Relaxed structures: FePTe3

Sheets with different numbers of (001) layers were taken from layered FePTe3, stacked as in the bulk. Indices refer to the conventional cell of the ordered crystal (C2/m). Each sheet stands free in vacuum, and its atoms and in-plane lattice relaxed.

A sheet of FePTe3 (C2/m), 1 layer, relaxed in rVV10:
10
Lattice="6.7425 0 0 -3.3713 5.8388 0 0 0 16.0148" pbc="T T F"
Te 2.579 0 6.469
Te -1.29 2.234 6.469
Te 2.081 3.605 6.469
P 0 0 6.912
Fe 3.371 1.946 8.007
Fe 0 3.892 8.007
P 0 0 9.103
Te 4.163 0 9.545
Te 1.29 2.234 9.545
Te -2.081 3.605 9.545

A sheet of FePTe3 (C2/m), 2 layers, relaxed in rVV10 (doubtful):
20
Lattice="6.7798 0 0 -3.3899 5.8725 0 0 0 22.3195" pbc="T T F"
Te 2.593 0 6.417
Te 5.477 2.254 6.413
Te 2.087 3.619 6.413
P 6.771 0 6.865
Fe 3.388 1.956 7.971
Fe -0.002 3.917 7.971
P 6.772 0 9.067
Te 4.167 0 9.478
Te 1.301 2.264 9.451
Te 4.691 3.608 9.451
Te 0.356 0 12.841
Te 3.222 2.264 12.869
Te -0.168 3.608 12.869
P 4.531 0 13.253
Fe 1.135 1.956 14.348
Fe -2.255 3.917 14.348
P 4.532 0 15.454
Te 1.93 0 15.902
Te -0.954 2.254 15.907
Te 2.436 3.619 15.907
